Crystal record: Ag2AuAsCl6 (Fm-3m)

This crystal was derived from K2AuAsCl6 (Fm-3m; itself made from K2AuAsBr6 by substitution) by replacing K by Ag.

We optimised the atoms and lattice with plane-wave PBEsol in VASP, keeping the symmetry. For comparison we relaxed it with the machine-learned potential PET-MAD-S 1.6.

Computing times, on virtual CPUs of a shared server
Method | k-points | One run
PBEsol (VASP) | 5×5×5 | 82 s on 1 CPU
r2SCAN+D3(BJ) (VASP) | 5×5×5 | 3.4 min on 1 CPU
PET-MAD-S 1.6 | n/a | under 1 s on 1 CPU
One run is the wall time to compute the 10-atom cell from scratch, at fixed geometry with those k-points, plus any analysis of its bands, orbitals and charges, which differs between methods.

A machine-learned potential finds that this structure, once disturbed, distorts and gains at least 292 meV per atom. The density of states is a broadened average over interpolated bands, and can be 20% or more from the value at the Fermi level itself.

The crystal is cubic (Fm-3m). Its primitive cell in extended XYZ format, in Å:
10
Lattice="0 4.9534 4.9534 4.9534 0 4.9534 4.9534 4.9534 0" pbc="T T T"
Cl 2.437 4.953 4.953
Cl 4.953 4.953 2.437
Cl 7.469 4.953 4.953
Cl 4.953 2.437 4.953
Cl 4.953 7.469 4.953
Cl 4.953 4.953 7.469
Ag 7.43 7.43 7.43
Ag 2.477 2.477 2.477
As 0 0 0
Au 4.953 4.953 4.953

At 0 K, PET-MAD-S 1.6 finds it unstable, with imaginary vibration at the zone centre (down to 116i cm⁻¹).

Property | Method and value
Formation energy (eV/atom) | PBEsol gives −0.142, PET-MAD-S 1.6 gives −0.280
Volume per atom (Å³) | PBEsol gives 24.31, PET-MAD-S 1.6 gives 25.07
Density of states at E_F (states/eV per atom) | PBEsol gives 0.16

It has no band gap in PBEsol, and the states at the Fermi level are mainly Cl p, Ag s and Au d.